Relaxed structures: YAsO4

In YAsO4, one Y atom in 4 was replaced by Ca or Hf. All runs used one cell of 24 atoms, in which the atoms and the lattice relaxed.

YAsO4 (I41/a), relaxed in PBEsol (Quantum ESPRESSO):
{"group": "I4_1/a", "origin": 2, "cell": {"a": 5.003, "c": 11.162}, "sites": [["As", "4b", 0, 0.25, 0.625], ["O", "16f", 0.152, 0.4971, 0.2944], ["Y", "4a", 0, 0.25, 0.125]]}

Ca substituting for Y in YAsO4 (I41/a), 1 in 4, spin-polarized, relaxed in r2SCAN (VASP):
24
Lattice="-2.5066 -2.51 -5.6476 2.5066 2.51 -5.6476 5.0148 -5.0215 0" pbc="T T T"
O 3.768 -3.219 -9.409
O 1.26 -1.781 -9.344
Y 2.507 0 -8.469
As 0 -2.51 -8.441
O 5.739 -3.774 -7.596
O 4.29 -1.249 -7.596
O 0.713 -3.756 -7.53
O -0.712 -1.265 -7.53
O 3.239 -3.738 -6.524
O 1.763 -1.226 -6.543
Y 0.036 -5.04 -5.647
Y 4.98 -5.002 -5.647
As 2.497 -2.489 -5.647
As 2.517 2.489 -5.647
O 6.287 -3.289 -4.773
O 1.233 -3.215 -4.753
O -1.232 -1.806 -4.753
O 3.741 -1.734 -4.773
O 3.754 -4.313 -3.762
O 1.247 -0.73 -3.697
As 2.508 -5.021 -2.853
Ca 5.014 -2.511 -2.831
O 4.283 -3.794 -0.877
O 0.745 -1.285 -0.896

Ca substituting for Y in YAsO4 (I41/a), 1 in 4, spin-polarized, relaxed in PBEsol (Quantum ESPRESSO):
24
Lattice="-2.5047 -2.5076 -5.6237 2.5047 2.5076 -5.6237 5.0105 -5.0163 0" pbc="T T T"
O 3.757 -3.242 -9.384
O 1.27 -1.757 -9.323
As 0 -2.508 -8.405
Y 2.505 0 -8.433
O 0.738 -3.761 -7.484
O 5.757 -3.78 -7.547
O -0.738 -1.255 -7.484
O 4.264 -1.237 -7.547
O 3.262 -3.744 -6.516
O 1.741 -1.217 -6.532
Y 0.031 -5.034 -5.624
Y 4.98 -4.999 -5.624
As 2.498 -2.489 -5.624
As 2.511 2.488 -5.624
O 6.274 -3.307 -4.733
O 1.223 -3.236 -4.717
O -1.222 -1.78 -4.717
O 3.746 -1.71 -4.733
O 3.759 -4.283 -3.76
O 1.235 -0.751 -3.699
As 2.506 -5.016 -2.841
Ca 5.01 -2.508 -2.818
O 4.254 -3.781 -0.892
O 0.764 -1.292 -0.908

Hf substituting for Y in YAsO4 (I41/a), 1 in 4, spin-polarized, relaxed in r2SCAN (VASP):
24
Lattice="-2.5634 -2.4897 -5.5233 2.5634 2.4897 -5.5233 4.9966 -4.8499 0" pbc="T T T"
O 1.173 -1.647 -9.211
O 3.399 -3.25 -9.007
Y 2.531 0.032 -8.275
Hf 2.466 -4.882 -8.241
O 0.772 -3.715 -7.469
O -0.837 -1.199 -7.469
O 5.753 -3.609 -7.403
O 4.305 -1.176 -7.403
O 3.192 -3.75 -6.382
O 1.739 -1.237 -6.425
As 2.459 -7.293 -5.51
Y 5.042 -4.774 -5.516
As 2.473 -2.472 -5.51
Y 5.016 -0.011 -5.516
O 1.214 -3.244 -4.65
O 6.307 -3.044 -4.635
O -1.279 -1.67 -4.65
O 3.751 -1.741 -4.635
O 1.326 -0.778 -3.688
O 4.096 -4.025 -3.484
As 2.466 -4.882 -2.906
As 2.531 0.032 -2.814
O 4.303 -3.525 -0.859
O 0.759 -1.188 -0.902

Hf substituting for Y in YAsO4 (I41/a), 1 in 4, spin-polarized, relaxed in PBEsol (Quantum ESPRESSO):
24
Lattice="-2.5669 -2.497 -5.4974 2.5669 2.497 -5.4974 4.9957 -4.8562 0" pbc="T T T"
O 1.182 -1.627 -9.184
O 3.4 -3.256 -9.005
Hf 2.463 -4.891 -8.223
Y 2.532 0.034 -8.226
O 0.783 -3.729 -7.415
O -0.852 -1.197 -7.415
O 5.78 -3.626 -7.341
O 4.28 -1.162 -7.341
O 3.214 -3.761 -6.371
O 1.719 -1.236 -6.408
As 2.446 -7.308 -5.479
Y 5.039 -4.791 -5.496
As 2.481 -2.473 -5.479
Y 5.021 0.004 -5.496
O 1.222 -3.279 -4.6
O 6.291 -3.074 -4.592
O 3.769 -1.714 -4.592
O -1.291 -1.646 -4.6
O 1.316 -0.802 -3.687
O 4.093 -4.028 -3.507
As 2.463 -4.891 -2.893
As 2.532 0.034 -2.805
O 4.28 -3.523 -0.874
O 0.779 -1.193 -0.911
